Crystal record: Ta7Ni6C8 (P6/m)

The starting structure is that of Ta7Ru6B8 (P6/m), with Ru replaced by Ni, and B replaced by C.

VASP relaxed the atoms and the lattice in PBE, with PBE PAW potentials (C, Ni_pv, Ta_pv), a 520 eV cutoff, Gaussian smearing of 0.1 eV and 3×3×9 k-points along the computed cell's own vectors. The spins are collinear and spin–orbit coupling is left out, so no moment has an orbital part. An atom's moment is the part within a sphere round it, so the atoms' moments needn't add up to the cell's.

Computing times, on virtual CPUs of a shared Intel Xeon server
Method | k-points | Work | Runs | Total CPU time
PBE (VASP) | 3×3×9 | 1 cell of 21 atoms, relaxed | 4 | 1.7 h
A total includes any relaxation, mostly from another method's geometry, and further runs for band edges, spin states, other properties or references, whose cells and meshes can differ.

A machine-learned potential finds that the relaxed structure, once disturbed, distorts and gains about 126 meV per atom or more. The atoms moved far, or the cell changed much in shape, as it relaxed. So its bonds may not be those of the starting structure. The PBE formation energy is against the pure elements, each relaxed by the same method, and has no fitted corrections. In a test on known compounds, such values lay typically 0.05 eV per atom from measured enthalpies, and over 0.18 in one case of ten.

The crystal is hexagonal, P6/m (No. 175), with a = 9.615 Å, c = 2.997 Å. These and the sites are of the conventional cell, and the computed one has 21 atoms.

Element | Site | Position | Spin moment in PBE (μB)
C | 2c | 1/3, 2/3, 0 | 0.00
C | 6k | 0.0887, 0.3138, 1/2 | 0.00
Ni | 6k | 0.1666, 0.5479, 1/2 | 0.00
Ta | 1a | 0, 0, 0 | 0.00
Ta | 6j | 0.3545, 0.0896, 0 | 0.00

Property | Method and value
Net spin moment of the 21-atom cell | PBE gives 0.00 μB
Formation energy | PBE gives 0.060 eV/atom
Volume | PBE gives 11.43 Å³ per atom

In PBE the state given has no atom with a moment of 0.1 μB or more, and no gap or one of under 0.1 eV. Its spins started with sizes of 1.5 μB on Ni. The crystal was first relaxed from a start with parallel spins, and two other patterns of signs were then tried at that geometry. Both ended with much the same moments as the first. An order that wasn't tried may lie lower. The relaxation kept the symmetry of the atoms and their starting spins. Any distortions of under 0.02 Å were then averaged out.

As the formation energy is positive, the crystal is unstable against its elements in this method.